Relaxed structures: KBiSTe

In KBiSTe, one Te atom in 7 was replaced by P, Se or I. All runs used one cell of 28 atoms, in which the atoms and the lattice relaxed.

KBiSTe (R3m), relaxed in r2SCAN:
{"group": "R3m", "cell": {"a": 4.339, "c": 23.53}, "sites": [["Bi", "3a", 0, 0, 0.5199], ["K", "3a", 0, 0, 0.0002], ["S", "3a", 0, 0, 0.2499], ["Te", "3a", 0, 0, 0.7748]]}

KBiSTe (R3m), relaxed in r2SCAN+D4:
{"group": "R3m", "cell": {"a": 4.321, "c": 23.392}, "sites": [["Bi", "3a", 0, 0, 0.4801], ["K", "3a", 0, 0, 0.9996], ["S", "3a", 0, 0, 0.7497], ["Te", "3a", 0, 0, 0.2257]]}

P substituting for Te in KBiSTe (R3m), 1 in 7, spin-polarized, relaxed in r2SCAN:
{"group": "R3", "cell": {"a": 11.408, "c": 23.563}, "sites": [["Bi", "3a", 0, 0, 0.5238], ["Bi", "9b", 0.0505, 0.8074, 0.1877], ["Bi", "9b", 0.1596, 0.448, 0.513], ["K", "3a", 0, 0, 0.0009], ["K", "9b", 0.0563, 0.8198, 0.6699], ["K", "9b", 0.1398, 0.4277, 0.9988], ["P", "3a", 0, 0, 0.7826], ["S", "3a", 0, 0, 0.2504], ["S", "9b", 0.0476, 0.8114, 0.9163], ["S", "9b", 0.161, 0.436, 0.2517], ["Te", "9b", 0.0483, 0.8061, 0.4399], ["Te", "9b", 0.1424, 0.4284, 0.7748]]}

P substituting for Te in KBiSTe (R3m), 1 in 7, spin-polarized, relaxed in PBEsol:
{"group": "R3", "cell": {"a": 11.244, "c": 23.435}, "sites": [["Bi", "3a", 0, 0, 0.5227], ["Bi", "9b", 0.0509, 0.8085, 0.1884], ["Bi", "9b", 0.1571, 0.4465, 0.5135], ["K", "3a", 0, 0, 0.9999], ["K", "9b", 0.052, 0.8183, 0.6698], ["K", "9b", 0.1407, 0.4269, 0.9992], ["P", "3a", 0, 0, 0.7819], ["S", "3a", 0, 0, 0.2507], ["S", "9b", 0.0465, 0.8089, 0.9168], ["S", "9b", 0.1526, 0.4325, 0.2513], ["Te", "9b", 0.0477, 0.8074, 0.4398], ["Te", "9b", 0.1441, 0.4295, 0.774]]}

P substituting for Te in KBiSTe (R3m), 1 in 7, spin-polarized, relaxed in r2SCAN+D4:
{"group": "R3", "cell": {"a": 11.351, "c": 23.444}, "sites": [["Bi", "3a", 0, 0, 0.5234], ["Bi", "9b", 0.0507, 0.8076, 0.1878], ["Bi", "9b", 0.1587, 0.4476, 0.513], ["K", "3a", 0, 0, 0.0008], ["K", "9b", 0.0554, 0.8199, 0.6701], ["K", "9b", 0.1402, 0.4273, 0.999], ["P", "3a", 0, 0, 0.7821], ["S", "3a", 0, 0, 0.2508], ["S", "9b", 0.0468, 0.8101, 0.9169], ["S", "9b", 0.1587, 0.4346, 0.2519], ["Te", "9b", 0.0485, 0.8068, 0.4394], ["Te", "9b", 0.1427, 0.4287, 0.7742]]}

Se substituting for Te in KBiSTe (R3m), 1 in 7, relaxed in r2SCAN:
{"group": "R3", "cell": {"a": 11.433, "c": 23.416}, "sites": [["Bi", "3a", 0, 0, 0.48], ["Bi", "9b", 0.0478, 0.233, 0.148], ["Bi", "9b", 0.1432, 0.7153, 0.4807], ["K", "3a", 0, 0, 0.9997], ["K", "9b", 0.0488, 0.2392, 0.6671], ["K", "9b", 0.148, 0.7114, 0.9971], ["S", "3a", 0, 0, 0.7504], ["S", "9b", 0.0437, 0.2362, 0.4172], ["S", "9b", 0.1404, 0.7121, 0.7498], ["Se", "3a", 0, 0, 0.2193], ["Te", "9b", 0.0492, 0.239, 0.8927], ["Te", "9b", 0.1426, 0.7152, 0.2263]]}

Se substituting for Te in KBiSTe (R3m), 1 in 7, relaxed in PBEsol:
{"group": "R3", "cell": {"a": 11.301, "c": 23.248}, "sites": [["Bi", "3a", 0, 0, 0.5201], ["Bi", "9b", 0.0489, 0.8099, 0.1864], ["Bi", "9b", 0.1473, 0.4338, 0.5188], ["K", "3a", 0, 0, 0.0001], ["K", "9b", 0.0447, 0.8143, 0.6694], ["K", "9b", 0.1431, 0.4276, 0.9996], ["S", "3a", 0, 0, 0.2498], ["S", "9b", 0.0458, 0.8072, 0.917], ["S", "9b", 0.1404, 0.4299, 0.2497], ["Se", "3a", 0, 0, 0.7801], ["Te", "9b", 0.0483, 0.8095, 0.4401], ["Te", "9b", 0.1439, 0.428, 0.7736]]}

Se substituting for Te in KBiSTe (R3m), 1 in 7, relaxed in r2SCAN+D4:
{"group": "R3", "cell": {"a": 11.383, "c": 23.281}, "sites": [["Bi", "3a", 0, 0, 0.5199], ["Bi", "9b", 0.0486, 0.8098, 0.186], ["Bi", "9b", 0.1477, 0.4336, 0.5187], ["K", "3a", 0, 0, 0.0003], ["K", "9b", 0.0445, 0.815, 0.6697], ["K", "9b", 0.143, 0.4275, 0.9997], ["S", "3a", 0, 0, 0.25], ["S", "9b", 0.0453, 0.8068, 0.9173], ["S", "9b", 0.1406, 0.4302, 0.2499], ["Se", "3a", 0, 0, 0.78], ["Te", "9b", 0.0486, 0.8094, 0.4398], ["Te", "9b", 0.1436, 0.4277, 0.7734]]}

I substituting for Te in KBiSTe (R3m), 1 in 7, relaxed in r2SCAN:
{"group": "R3", "cell": {"a": 11.683, "c": 23.225}, "sites": [["Bi", "3a", 0, 0, 0.5154], ["Bi", "9b", 0.0392, 0.8079, 0.1855], ["Bi", "9b", 0.1321, 0.4162, 0.5249], ["I", "3a", 0, 0, 0.764], ["K", "3a", 0, 0, 0.9993], ["K", "9b", 0.0406, 0.8012, 0.6655], ["K", "9b", 0.1452, 0.4302, 0.001], ["S", "3a", 0, 0, 0.249], ["S", "9b", 0.0509, 0.811, 0.916], ["S", "9b", 0.129, 0.4271, 0.2505], ["Te", "9b", 0.0456, 0.8097, 0.443], ["Te", "9b", 0.1429, 0.429, 0.7757]]}

I substituting for Te in KBiSTe (R3m), 1 in 7, relaxed in PBEsol:
{"group": "R3", "cell": {"a": 11.522, "c": 23.056}, "sites": [["Bi", "3a", 0, 0, 0.5173], ["Bi", "9b", 0.0417, 0.8085, 0.1857], ["Bi", "9b", 0.1342, 0.4174, 0.5243], ["I", "3a", 0, 0, 0.7673], ["K", "3a", 0, 0, 0.9998], ["K", "9b", 0.0433, 0.8031, 0.666], ["K", "9b", 0.1449, 0.4299, 0.0005], ["S", "3a", 0, 0, 0.2492], ["S", "9b", 0.0493, 0.8108, 0.916], ["S", "9b", 0.1341, 0.4282, 0.25], ["Te", "9b", 0.0461, 0.8093, 0.4423], ["Te", "9b", 0.142, 0.4285, 0.7752]]}

I substituting for Te in KBiSTe (R3m), 1 in 7, relaxed in r2SCAN+D4:
{"group": "R3", "cell": {"a": 11.628, "c": 23.08}, "sites": [["Bi", "3a", 0, 0, 0.4842], ["Bi", "9b", 0.0494, 0.2501, 0.1418], ["Bi", "9b", 0.1415, 0.7066, 0.4813], ["I", "3a", 0, 0, 0.2359], ["K", "3a", 0, 0, 0.0003], ["K", "9b", 0.0482, 0.2365, 0.6655], ["K", "9b", 0.1347, 0.7075, 0.001], ["S", "3a", 0, 0, 0.7506], ["S", "9b", 0.0362, 0.2394, 0.4159], ["S", "9b", 0.1444, 0.7173, 0.7503], ["Te", "9b", 0.0475, 0.2381, 0.8917], ["Te", "9b", 0.1429, 0.7125, 0.2243]]}
